Relaxed structures: Ru2IrSi3

Films of Ru2IrSi3 with (110) faces were cut to different thicknesses. Each has the bulk's composition, and bare surfaces. The in-plane lattice was held at the bulk's, and all atoms relaxed.

Ru2IrSi3 (P4/mmm), relaxed in r2SCAN+SOC:
{"group": "P4/mmm", "cell": {"a": 2.957, "c": 8.699}, "sites": [["Ir", "1b", 0, 0, 0.5], ["Ru", "2g", 0, 0, 0.1672], ["Si", "1c", 0.5, 0.5, 0], ["Si", "2h", 0.5, 0.5, 0.3293]]}

The (110) surface of Ru2IrSi3 (P4/mmm), 4.2 Å film, relaxed in r2SCAN:
12
Lattice="8.697 0 0 0 4.1819 0 0 0 15.086" pbc="T T F"
Si 2.905 0 6.515
Si 5.792 0 6.515
Si 0 0 6.596
Ru 1.476 2.091 6.552
Ir 4.349 2.091 6.56
Ru 7.221 2.091 6.552
Ru 1.476 0 8.534
Ir 4.349 0 8.526
Ru 7.221 0 8.534
Si 0 2.091 8.49
Si 2.905 2.091 8.571
Si 5.792 2.091 8.571

The (110) surface of Ru2IrSi3 (P4/mmm), 4.2 Å film, relaxed in PBEsol:
12
Lattice="8.7005 0 0 0 4.1719 0 0 0 15.086" pbc="T T F"
Si 2.898 0 6.509
Si 5.802 0 6.509
Si 0 0 6.584
Ru 1.475 2.086 6.555
Ir 4.35 2.086 6.563
Ru 7.226 2.086 6.555
Ru 1.475 0 8.531
Ir 4.35 0 8.523
Ru 7.226 0 8.531
Si 0 2.086 8.502
Si 2.898 2.086 8.577
Si 5.802 2.086 8.577

The (110) surface of Ru2IrSi3 (P4/mmm), 6.3 Å film, relaxed in r2SCAN:
18
Lattice="8.697 0 0 0 4.1819 0 0 0 17.172" pbc="T T F"
Si 2.924 0 6.421
Si 5.773 0 6.421
Si 0 0 6.557
Ru 1.475 2.091 6.62
Ru 7.222 2.091 6.62
Ir 4.349 2.091 6.666
Ru 1.467 0 8.586
Ir 4.349 0 8.586
Ru 7.23 0 8.586
Si 0 2.091 8.586
Si 2.832 2.091 8.586
Si 5.865 2.091 8.586
Ir 4.349 2.091 10.507
Si 0 0 10.615
Ru 1.475 2.091 10.552
Ru 7.222 2.091 10.552
Si 2.924 0 10.751
Si 5.773 0 10.751

The (110) surface of Ru2IrSi3 (P4/mmm), 6.3 Å film, relaxed in PBEsol:
18
Lattice="8.7005 0 0 0 4.1719 0 0 0 17.172" pbc="T T F"
Si 2.911 0 6.425
Si 5.79 0 6.425
Si 0 0 6.549
Ru 1.474 2.086 6.622
Ru 7.227 2.086 6.622
Ir 4.35 2.086 6.664
Ru 1.468 0 8.586
Ir 4.35 0 8.586
Ru 7.233 0 8.586
Si 0 2.086 8.586
Si 2.837 2.086 8.586
Si 5.864 2.086 8.586
Ir 4.35 2.086 10.508
Si 0 0 10.623
Ru 1.474 2.086 10.55
Ru 7.227 2.086 10.55
Si 2.911 0 10.747
Si 5.79 0 10.747

The (110) surface of Ru2IrSi3 (P4/mmm), 8.3 Å film, relaxed in r2SCAN:
24
Lattice="8.697 0 0 0 4.1819 0 0 0 19.2581" pbc="T T F"
Si 2.906 0 6.439
Si 5.791 0 6.439
Si 0 0 6.513
Ru 1.471 2.091 6.618
Ru 7.226 2.091 6.618
Ir 4.349 2.091 6.692
Si 0 2.091 8.548
Ru 1.457 0 8.629
Ru 7.24 0 8.629
Si 2.822 2.091 8.564
Si 5.875 2.091 8.564
Ir 4.349 0 8.671
Ru 1.457 2.091 10.629
Ir 4.349 2.091 10.587
Ru 7.24 2.091 10.629
Si 0 0 10.71
Si 2.822 0 10.694
Si 5.875 0 10.694
Ru 1.471 0 12.64
Ir 4.349 0 12.566
Ru 7.226 0 12.64
Si 0 2.091 12.745
Si 2.906 2.091 12.819
Si 5.791 2.091 12.819

The (110) surface of Ru2IrSi3 (P4/mmm), 8.3 Å film, relaxed in PBEsol:
24
Lattice="8.7005 0 0 0 4.1719 0 0 0 19.2581" pbc="T T F"
Si 2.899 0 6.439
Si 5.801 0 6.439
Si 0 0 6.512
Ru 1.47 2.086 6.619
Ru 7.23 2.086 6.619
Ir 4.35 2.086 6.686
Ru 1.457 0 8.629
Ru 7.244 0 8.629
Si 0 2.086 8.552
Si 2.826 2.086 8.564
Si 5.875 2.086 8.564
Ir 4.35 0 8.666
Ru 1.457 2.086 10.63
Ir 4.35 2.086 10.592
Ru 7.244 2.086 10.63
Si 0 0 10.706
Si 2.826 0 10.694
Si 5.875 0 10.694
Ru 1.47 0 12.639
Ir 4.35 0 12.572
Ru 7.23 0 12.639
Si 0 2.086 12.746
Si 2.899 2.086 12.819
Si 5.801 2.086 12.819

The (110) surface of Ru2IrSi3 (P4/mmm), 10.4 Å film, relaxed in r2SCAN:
30
Lattice="8.697 0 0 0 4.1819 0 0 0 21.3441" pbc="T T F"
Si 2.891 0 6.428
Si 5.806 0 6.428
Si 0 0 6.456
Ru 1.464 2.091 6.627
Ru 7.233 2.091 6.627
Ir 4.349 2.091 6.715
Si 0 2.091 8.536
Ru 1.456 0 8.645
Ru 7.241 0 8.645
Si 2.814 2.091 8.57
Si 5.883 2.091 8.57
Ir 4.349 0 8.711
Si 0 0 10.672
Si 2.818 0 10.672
Si 5.879 0 10.672
Ru 1.453 2.091 10.672
Ir 4.349 2.091 10.672
Ru 7.244 2.091 10.672
Ir 4.349 0 12.633
Ru 1.456 0 12.699
Ru 7.241 0 12.699
Si 0 2.091 12.808
Si 2.814 2.091 12.774
Si 5.883 2.091 12.774
Ir 4.349 2.091 14.629
Ru 1.464 2.091 14.717
Ru 7.233 2.091 14.717
Si 0 0 14.888
Si 2.891 0 14.916
Si 5.806 0 14.916

The (110) surface of Ru2IrSi3 (P4/mmm), 10.4 Å film, relaxed in PBEsol:
30
Lattice="8.7005 0 0 0 4.1719 0 0 0 21.3441" pbc="T T F"
Si 2.886 0 6.429
Si 5.814 0 6.429
Si 0 0 6.464
Ru 1.465 2.086 6.628
Ru 7.236 2.086 6.628
Ir 4.35 2.086 6.71
Si 0 2.086 8.542
Ru 1.456 0 8.642
Ru 7.245 0 8.642
Si 2.819 2.086 8.572
Si 5.882 2.086 8.572
Ir 4.35 0 8.703
Si 0 0 10.672
Si 2.821 0 10.672
Si 5.879 0 10.672
Ru 1.453 2.086 10.672
Ir 4.35 2.086 10.672
Ru 7.247 2.086 10.672
Ir 4.35 0 12.641
Ru 1.456 0 12.702
Ru 7.245 0 12.702
Si 0 2.086 12.803
Si 2.819 2.086 12.772
Si 5.882 2.086 12.772
Ir 4.35 2.086 14.634
Ru 1.465 2.086 14.716
Ru 7.236 2.086 14.716
Si 0 0 14.88
Si 2.886 0 14.915
Si 5.814 0 14.915

The (110) surface of Ru2IrSi3 (P4/mmm), 10.4 Å film, relaxed in r2SCAN+SOC:
30
Lattice="8.6996 0 0 0 4.1817 0 0 0 21.3441" pbc="T T F"
Si 2.892 0 6.427
Si 5.807 0 6.427
Si 0 0 6.453
Ru 1.464 2.091 6.627
Ru 7.236 2.091 6.627
Ir 4.35 2.091 6.715
Si 0 2.091 8.536
Ru 1.456 0 8.644
Ru 7.243 0 8.644
Si 2.815 2.091 8.571
Si 5.885 2.091 8.571
Ir 4.35 0 8.71
Si 0 0 10.672
Si 2.82 0 10.672
Si 5.88 0 10.672
Ru 1.454 2.091 10.672
Ir 4.35 2.091 10.672
Ru 7.246 2.091 10.672
Ir 4.35 0 12.634
Ru 1.456 0 12.7
Ru 7.243 0 12.7
Si 0 2.091 12.808
Si 2.815 2.091 12.774
Si 5.885 2.091 12.774
Ir 4.35 2.091 14.629
Ru 1.464 2.091 14.717
Ru 7.236 2.091 14.717
Si 0 0 14.891
Si 2.892 0 14.917
Si 5.807 0 14.917
